Monoclinic Y4SbP2Se from first principles

Y4SbP2Se was derived from Y4AsP2Se (P2/m) by replacing As by Sb.

Method
r2SCAN: meta-GGA DFT, gave the structure
PBEsol: plane-wave DFT, relaxed for itself
MACE-MPA-0: machine-learned potential, relaxed for itself

Computing times, on virtual CPUs of a shared AMD EPYC server
Method | k-points | One run
r2SCAN | 6×10×6 | 1.7 min on 1 CPU
PBEsol | 6×10×6 | 71 s on 1 CPU
r2SCAN+D3(BJ) | 6×10×6 | 1.9 min on 2 CPUs
HSE06 | 5×8×5 | 51 s on 6 CPUs
MACE-MPA-0 | n/a | under 1 s on 1 CPU
One run is the wall time to compute the 8-atom cell from scratch, at fixed geometry with those k-points, plus any analysis of its bands, orbitals and charges, which differs between methods.

The formation energy's elemental references include orthorhombic P. The density of states is a broadened average over interpolated bands, and can be 20% or more from the value at the Fermi level itself.

Structure
The crystal is monoclinic (P2/m). Its primitive cell in JSON:
{"lattice_angstrom": [[7.1155, 0.0, -0.0036], [0.0, 4.108, 0.0], [-2.3641, 0.0, 6.8011]], "species": ["P", "P", "Sb", "Se", "Y", "Y", "Y", "Y"], "fractional": [[0.0, 0.5, 0.5], [0.5, 0.0, 0.5], [0.0, 0.0, 0.0], [0.5, 0.5, 0.0], [0.2451, 0.0, 0.729], [0.7549, 0.0, 0.271], [0.26, 0.5, 0.2718], [0.74, 0.5, 0.7282]]}

Properties
Formation energy (eV/atom): r2SCAN gives −1.849, PBEsol gives −1.648, MACE-MPA-0 gives −1.594
Volume per atom (Å³): r2SCAN gives 24.85, PBEsol gives 23.87, MACE-MPA-0 gives 24.84
Bulk modulus (GPa): PBEsol gives 83, MACE-MPA-0 gives 76
Density of states at E_F (states/eV per atom): r2SCAN gives 0.24, PBEsol gives 0.25
Shear modulus (GPa): PBEsol gives 53, MACE-MPA-0 gives 50
Debye temperature from elasticity (K): PBEsol gives 361, MACE-MPA-0 gives 353

It has no band gap in r2SCAN, and the states at the Fermi level are mainly Y d. It has none in HSE06 either.

Stability
At 0 K, r2SCAN finds no imaginary vibration at the zone centre.